Ru4Ni2Al3Ga3 (I4/mmm)

Ru4Ni2Al3Ga3 was derived from Ru2RhAl3 (P4/mmm) by replacing Rh by Ni, then replacing 50% of the Al by Ga in an ordered pattern.

How was it computed?
Our DFT code relaxed the cell in PBEsol, with our DFT code's soft PAW datasets, plane waves to 420 eV, Gaussian smearing of 0.1 eV. A copy was also relaxed with the hybrid HSE06 (our DFT code) and the machine-learned potential PET-OMat-S.

Computing times, on virtual CPUs of a shared AMD EPYC server
Method | k-points | One run
PBEsol (our DFT code) | 8×8×8 | 63 s on 1 CPU
OFR2 (VASP) | 8×8×8 | not given
r2SCAN (our DFT code) | 8×8×8 | 50 s on 1 CPU
HSE06 (our DFT code) | 8×8×8 | 41 s on 16 CPUs
PET-OMat-S | n/a | under 1 s on 1 CPU
One run is the wall time to compute the 12-atom cell from scratch, at fixed geometry with those k-points, plus any analysis of its bands, orbitals and charges, which differs between methods.

The properties listed below are for a state with no moment on Ni. HSE06 tends to make a metal's bands too wide and its moments too large, so a GGA is often nearer to measurement. The density of states is a broadened average over interpolated bands, and can be 20% or more from the value at the Fermi level itself.

Where are the atoms?
Tetragonal, I4/mmm (No. 139), with a = 4.215 Å, c = 17.322 Å
Ga 2b (0, 0, 1/2), 4e (0, 0, 0.1695)
Al 2a (0, 0, 0), 4e (0, 0, 0.3322)
Ru 8g (0, 1/2, 0.0874)
Ni 4d (0, 1/2, 1/4)

What does the calculation predict?
Property | PBEsol | HSE06 | PET-OMat-S
Formation energy (eV/atom) | −0.517 | −0.674 | −0.493
Volume per atom (Å³) | 12.82 | 12.88 | 13.26
Bulk modulus (GPa) | 204 | n/a | 177
Density of states within 0.4 eV of E_F (states/eV per atom) | 0.58 | 0.34 | n/a
Shear modulus (GPa) | 99 | n/a | 86
Debye temperature from elasticity (K) | 478 | n/a | 447

It has no band gap in PBEsol, and the states at the Fermi level are mainly Ru d. It has none in HSE06 either.

What is known of its stability?
At 0 K, PBEsol finds no imaginary vibration at the zone centre.